Relaxed structures: Na2TaBiO6

Biaxial strain was applied to Na2TaBiO6 in the (10-10) plane. Positive strain is tensile. The atoms and the rest of the lattice relaxed, so that the only stress is the imposed one.

Na2TaBiO6 (R3), -1.6% biaxial strain in the (10-10) plane, relaxed in r2SCAN (our DFT code):
10
Lattice="2.7413 -4.5269 1.6125 -2.7412 -4.5269 1.6123 -0.0002 -4.5434 -3.2705" pbc="T T T"
O 1.162 -6.957 -2.02
O -1.156 -4.749 -1.269
O 1.656 -4.743 -0.423
O -2.273 -6.971 -0.091
Ta 0 -10.369 -0.036
Na 0.017 -6.983 -0.031
Bi 0 -3.571 -0.013
Na -0.017 -0.106 0.008
O -0.466 -4.718 1.671
O 1.078 -6.947 2.015

Na2TaBiO6 (R3), -1.6% biaxial strain in the (10-10) plane, relaxed in PBEsol (our DFT code):
10
Lattice="2.7481 -4.53 1.6159 -2.748 -4.53 1.6157 -0.0002 -4.5465 -3.2773" pbc="T T T"
O 1.167 -6.961 -2.019
O -1.159 -4.758 -1.275
O 1.664 -4.751 -0.423
O -2.277 -6.977 -0.098
Ta 0 -10.376 -0.036
Na 0.016 -6.985 -0.032
Bi 0 -3.573 -0.013
Na -0.016 -0.096 0.009
O -0.469 -4.725 1.679
O 1.074 -6.952 2.019

Na2TaBiO6 (R3), -0.8% biaxial strain in the (10-10) plane, relaxed in r2SCAN (our DFT code):
10
Lattice="2.7636 -4.567 1.6117 -2.7636 -4.567 1.6117 0 -4.5738 -3.2425" pbc="T T T"
O 1.187 -7.03 -1.991
O -1.168 -4.808 -1.243
O 1.654 -4.8 -0.419
O -2.295 -7.04 -0.079
Ta 0 -10.451 -0.016
Na 0.006 -6.967 -0.013
Bi 0.001 -3.598 -0.007
Na -0.007 -0.057 0.005
O -0.463 -4.79 1.655
O 1.085 -7.031 2.029

Na2TaBiO6 (R3), -0.8% biaxial strain in the (10-10) plane, relaxed in PBEsol (VASP):
10
Lattice="2.7739 -4.5733 1.6157 -2.7738 -4.5733 1.6156 -0.0001 -4.5821 -3.2557" pbc="T T T"
O 1.193 -7.03 -2
O -1.182 -4.8 -1.258
O 1.668 -4.8 -0.423
O -2.299 -7.035 -0.081
Ta 0 -10.469 -0.019
Na 0.009 -7.023 -0.016
Bi 0 -3.605 -0.007
Na -0.009 -0.088 0.004
O -0.472 -4.786 1.668
O 1.091 -7.021 2.031

Na2TaBiO6 (R3), +0.8% biaxial strain in the (10-10) plane, relaxed in r2SCAN (our DFT code):
10
Lattice="2.8082 -4.6453 1.6062 -2.8081 -4.6453 1.6061 0 -4.6384 -3.1925" pbc="T T T"
O 1.238 -7.169 -1.95
O -1.206 -4.902 -1.2
O 1.653 -4.905 -0.416
O -2.333 -7.164 -0.054
Ta 0 -10.62 0.017
Na -0.007 -6.983 0.011
Bi -0.001 -3.655 0.007
O -0.463 -4.914 1.628
Na -2.801 -4.644 1.602
O 1.112 -7.172 2.043

Na2TaBiO6 (R3), +0.8% biaxial strain in the (10-10) plane, relaxed in PBEsol (our DFT code):
10
Lattice="2.8151 -4.6488 1.6107 -2.8151 -4.6488 1.6107 0 -4.6411 -3.1993" pbc="T T T"
O 1.241 -7.157 -1.953
O -1.215 -4.897 -1.208
O 1.665 -4.898 -0.42
O -2.34 -7.152 -0.052
Ta 0 -10.629 0.018
Na -0.007 -7.026 0.014
Bi -0.001 -3.658 0.008
Na 0.008 -0.033 -0.005
O -0.465 -4.91 1.639
O 1.114 -7.163 2.051

Na2TaBiO6 (R3), +1.6% biaxial strain in the (10-10) plane, relaxed in r2SCAN (our DFT code):
10
Lattice="2.8305 -4.6842 1.6038 -2.8303 -4.6842 1.6035 -0.0001 -4.6711 -3.1699" pbc="T T T"
O 1.261 -7.233 -1.934
O -1.226 -4.947 -1.179
O 1.655 -4.954 -0.416
Ta 0.001 -10.705 0.033
O -2.354 -7.225 -0.043
Na -0.013 -7.008 0.019
Bi -0.002 -3.685 0.015
O -0.461 -4.968 1.62
O 1.126 -7.237 2.048
Na 0.013 -9.347 3.198

Na2TaBiO6 (R3), +1.6% biaxial strain in the (10-10) plane, relaxed in PBEsol (our DFT code):
10
Lattice="2.8375 -4.6879 1.6086 -2.8374 -4.6879 1.6084 -0.0001 -4.6736 -3.1762" pbc="T T T"
O 1.266 -7.223 -1.936
O -1.235 -4.942 -1.187
O 1.667 -4.948 -0.42
Ta 0.001 -10.714 0.035
O -2.361 -7.211 -0.039
Na -0.013 -7.045 0.024
Bi -0.001 -3.687 0.015
O -0.463 -4.968 1.629
Na -2.824 -4.7 1.598
O 1.127 -7.23 2.058

Na2TaBiO6 (R3), +1.6% biaxial strain in the (10-10) plane, other dimensions held, relaxed in r2SCAN (our DFT code):
10
Lattice="2.8304 -4.6799 1.6084 -2.8304 -4.6799 1.6084 0 -4.6799 -3.2168" pbc="T T T"
O 1.264 -7.236 -1.988
O -1.235 -4.94 -1.195
O 1.652 -4.956 -0.446
O -2.366 -7.223 -0.065
Ta 0.001 -10.705 0.003
Na -0.004 -7.03 0.001
Bi -0.001 -3.684 0.003
O -0.45 -4.956 1.63
O 1.135 -7.218 2.062
Na 0.004 -9.353 3.211

Na2TaBiO6 (R3), +1.6% biaxial strain in the (10-10) plane, other dimensions held, relaxed in PBEsol (our DFT code):
10
Lattice="2.8374 -4.6831 1.6124 -2.8374 -4.6831 1.6124 0 -4.6831 -3.2248" pbc="T T T"
O 1.27 -7.225 -1.993
O -1.245 -4.932 -1.205
O 1.663 -4.95 -0.45
O -2.372 -7.209 -0.064
Ta 0.001 -10.714 0.003
Na -0.003 -7.072 0.003
Bi -0.001 -3.687 0.003
Na 0.003 -0.032 -0.006
O -0.455 -4.952 1.64
O 1.139 -7.206 2.07
